Relaxed structures: Cs2RbAsF6

In Cs2RbAsF6, every Rb atom was replaced by Na or K. Each began in the structure of Cs2RbAsF6, and the atoms and the lattice relaxed within its symmetry.

Cs2RbAsF6 (Fm-3m), relaxed in LDA (GPAW):
{"group": "Fm-3m", "cell": {"a": 9.187}, "sites": [["As", "4b", 0, 0, 0.5], ["Cs", "8c", 0.25, 0.25, 0.25], ["F", "24e", 0, 0, 0.2788], ["Rb", "4a", 0, 0, 0]]}

Cs2NaAsF6 (Fm-3m), relaxed in HSE06 (VASP):
{"group": "Fm-3m", "cell": {"a": 8.949}, "sites": [["As", "4b", 0, 0, 0.5], ["Cs", "8c", 0.25, 0.25, 0.25], ["F", "24e", 0, 0, 0.269], ["Na", "4a", 0, 0, 0]]}

Cs2NaAsF6 (Fm-3m), relaxed in LDA (GPAW):
{"group": "Fm-3m", "cell": {"a": 8.648}, "sites": [["As", "4b", 0, 0, 0.5], ["Cs", "8c", 0.25, 0.25, 0.25], ["F", "24e", 0, 0, 0.2631], ["Na", "4a", 0, 0, 0]]}

Cs2KAsF6 (Fm-3m), relaxed in HSE06 (VASP):
{"group": "Fm-3m", "cell": {"a": 9.311}, "sites": [["As", "4b", 0, 0, 0.5], ["Cs", "8c", 0.25, 0.25, 0.25], ["F", "24e", 0, 0, 0.2791], ["K", "4a", 0, 0, 0]]}

Cs2KAsF6 (Fm-3m), relaxed in LDA (GPAW):
{"group": "Fm-3m", "cell": {"a": 8.984}, "sites": [["As", "4b", 0, 0, 0.5], ["Cs", "8c", 0.25, 0.25, 0.25], ["F", "24e", 0, 0, 0.2734], ["K", "4a", 0, 0, 0]]}
